Relaxed structures: HfZrTi2N4

In HfZrTi2N4, one Ti atom in 8 (site 2 of 2) was replaced by Nb or Pb. All runs used one cell of 32 atoms, in which the atoms and the lattice relaxed.

HfZrTi2N4 (P4mm), relaxed in r2SCAN+SOC:
{"group": "P4mm", "cell": {"a": 3.128, "c": 8.831}, "sites": [["Hf", "1b", 0.5, 0.5, 0.7609], ["N", "1a", 0, 0, 0.2417], ["N", "1a", 0, 0, 0.7567], ["N", "1b", 0.5, 0.5, 0.0051], ["N", "1b", 0.5, 0.5, 0.497], ["Ti", "1a", 0, 0, 0.0114], ["Ti", "1b", 0.5, 0.5, 0.2387], ["Zr", "1a", 0, 0, 0.4884]]}

Nb substituting for Ti (site 2 of 2) in HfZrTi2N4 (P4mm), 1 in 8, relaxed in r2SCAN:
{"group": "I4mm", "cell": {"a": 6.268, "c": 17.71}, "sites": [["Hf", "2a", 0, 0, 0.3701], ["Hf", "2a", 0, 0, 0.8699], ["Hf", "4b", 0, 0.5, 0.3692], ["N", "2a", 0, 0, 0.0012], ["N", "2a", 0, 0, 0.2477], ["N", "2a", 0, 0, 0.4979], ["N", "2a", 0, 0, 0.7498], ["N", "4b", 0, 0.5, 0.0013], ["N", "4b", 0, 0.5, 0.2476], ["N", "8c", 0.2442, 0.2442, 0.1292], ["N", "8c", 0.2496, 0.2496, 0.8718], ["Nb", "2a", 0, 0, 0.6284], ["Ti", "2a", 0, 0, 0.1316], ["Ti", "4b", 0, 0.5, 0.1313], ["Ti", "8c", 0.2492, 0.2492, 0.2443], ["Zr", "8c", 0.2494, 0.2494, 0.5058]]}

Nb substituting for Ti (site 2 of 2) in HfZrTi2N4 (P4mm), 1 in 8, relaxed in PBEsol:
{"group": "I4mm", "cell": {"a": 6.227, "c": 17.561}, "sites": [["Hf", "2a", 0, 0, 0.3705], ["Hf", "2a", 0, 0, 0.8707], ["Hf", "4b", 0, 0.5, 0.3701], ["N", "2a", 0, 0, 0.002], ["N", "2a", 0, 0, 0.2472], ["N", "2a", 0, 0, 0.4991], ["N", "2a", 0, 0, 0.7494], ["N", "4b", 0, 0.5, 0.0022], ["N", "4b", 0, 0.5, 0.247], ["N", "8c", 0.2451, 0.2451, 0.1293], ["N", "8c", 0.2499, 0.2499, 0.8714], ["Nb", "2a", 0, 0, 0.6286], ["Ti", "2a", 0, 0, 0.1304], ["Ti", "4b", 0, 0.5, 0.1303], ["Ti", "8c", 0.2498, 0.2498, 0.2453], ["Zr", "8c", 0.2498, 0.2498, 0.5047]]}

Nb substituting for Ti (site 2 of 2) in HfZrTi2N4 (P4mm), 1 in 8, relaxed in r2SCAN+SOC:
{"group": "I4mm", "cell": {"a": 6.266, "c": 17.707}, "sites": [["Hf", "2a", 0, 0, 0.3704], ["Hf", "2a", 0, 0, 0.8695], ["Hf", "4b", 0, 0.5, 0.3691], ["N", "2a", 0, 0, 0.0009], ["N", "2a", 0, 0, 0.248], ["N", "2a", 0, 0, 0.4978], ["N", "2a", 0, 0, 0.7496], ["N", "4b", 0, 0.5, 0.0013], ["N", "4b", 0, 0.5, 0.2476], ["N", "8c", 0.2442, 0.2442, 0.1292], ["N", "8c", 0.2494, 0.2494, 0.8719], ["Nb", "2a", 0, 0, 0.628], ["Ti", "2a", 0, 0, 0.1319], ["Ti", "4b", 0, 0.5, 0.1314], ["Ti", "8c", 0.2475, 0.2475, 0.2444], ["Zr", "8c", 0.2492, 0.2492, 0.5058]]}

Pb substituting for Ti (site 2 of 2) in HfZrTi2N4 (P4mm), 1 in 8, relaxed in r2SCAN:
{"group": "I4mm", "cell": {"a": 6.346, "c": 17.896}, "sites": [["Hf", "2a", 0, 0, 0.3678], ["Hf", "2a", 0, 0, 0.87], ["Hf", "4b", 0, 0.5, 0.3703], ["N", "2a", 0, 0, 0.0015], ["N", "2a", 0, 0, 0.2466], ["N", "2a", 0, 0, 0.4875], ["N", "2a", 0, 0, 0.7565], ["N", "4b", 0, 0.5, 0.0007], ["N", "4b", 0, 0.5, 0.2482], ["N", "8c", 0.2311, 0.2311, 0.1295], ["N", "8c", 0.2486, 0.2486, 0.872], ["Pb", "2a", 0, 0, 0.6314], ["Ti", "2a", 0, 0, 0.1345], ["Ti", "4b", 0, 0.5, 0.1281], ["Ti", "8c", 0.2337, 0.2337, 0.2458], ["Zr", "8c", 0.2485, 0.2485, 0.0051]]}

Pb substituting for Ti (site 2 of 2) in HfZrTi2N4 (P4mm), 1 in 8, relaxed in PBEsol:
{"group": "I4mm", "cell": {"a": 6.303, "c": 17.738}, "sites": [["Hf", "2a", 0, 0, 0.3681], ["Hf", "2a", 0, 0, 0.8723], ["Hf", "4b", 0, 0.5, 0.3703], ["N", "2a", 0, 0, 0.0037], ["N", "2a", 0, 0, 0.2458], ["N", "2a", 0, 0, 0.4886], ["N", "2a", 0, 0, 0.7562], ["N", "4b", 0, 0.5, 0.0018], ["N", "4b", 0, 0.5, 0.2476], ["N", "8c", 0.2323, 0.2323, 0.1299], ["N", "8c", 0.2495, 0.2495, 0.8714], ["Pb", "2a", 0, 0, 0.6298], ["Ti", "2a", 0, 0, 0.1306], ["Ti", "4b", 0, 0.5, 0.1298], ["Ti", "8c", 0.2356, 0.2356, 0.2465], ["Zr", "8c", 0.2478, 0.2478, 0.0036]]}

Pb substituting for Ti (site 2 of 2) in HfZrTi2N4 (P4mm), 1 in 8, relaxed in r2SCAN+SOC:
{"group": "I4mm", "cell": {"a": 6.344, "c": 17.892}, "sites": [["Hf", "2a", 0, 0, 0.3677], ["Hf", "2a", 0, 0, 0.8699], ["Hf", "4b", 0, 0.5, 0.3704], ["N", "2a", 0, 0, 0.0013], ["N", "2a", 0, 0, 0.2466], ["N", "2a", 0, 0, 0.4871], ["N", "2a", 0, 0, 0.7564], ["N", "4b", 0, 0.5, 0.0006], ["N", "4b", 0, 0.5, 0.2482], ["N", "8c", 0.2309, 0.2309, 0.1295], ["N", "8c", 0.2485, 0.2485, 0.872], ["Pb", "2a", 0, 0, 0.6318], ["Ti", "2a", 0, 0, 0.1347], ["Ti", "4b", 0, 0.5, 0.1279], ["Ti", "8c", 0.2334, 0.2334, 0.2458], ["Zr", "8c", 0.2488, 0.2488, 0.0052]]}
